Relaxed structures: SnS

Biaxial strain was applied to SnS in the (001) plane. Positive strain is tensile. The atoms and the rest of the lattice relaxed, so that the only stress is the imposed one.

SnS (Fm-3m), -1% biaxial strain in the (001) plane, relaxed in PBEsol (GPAW):
{"group": "I4/mmm", "cell": {"a": 4.012, "c": 5.742}, "sites": [["S", "2b", 0, 0, 0.5], ["Sn", "2a", 0, 0, 0]]}

SnS (Fm-3m), +1% biaxial strain in the (001) plane, relaxed in PBEsol (GPAW):
{"group": "I4/mmm", "cell": {"a": 4.093, "c": 5.72}, "sites": [["S", "2b", 0, 0, 0.5], ["Sn", "2a", 0, 0, 0]]}

SnS (Fm-3m), +2% biaxial strain in the (001) plane, relaxed in PBEsol (GPAW):
{"group": "I4/mmm", "cell": {"a": 4.134, "c": 5.71}, "sites": [["S", "2b", 0, 0, 0.5], ["Sn", "2a", 0, 0, 0]]}

SnS (Fm-3m), +2% biaxial strain in the (001) plane, other dimensions held, relaxed in PBEsol (GPAW):
{"group": "I4/mmm", "cell": {"a": 4.134, "c": 5.731}, "sites": [["S", "2b", 0, 0, 0.5], ["Sn", "2a", 0, 0, 0]]}
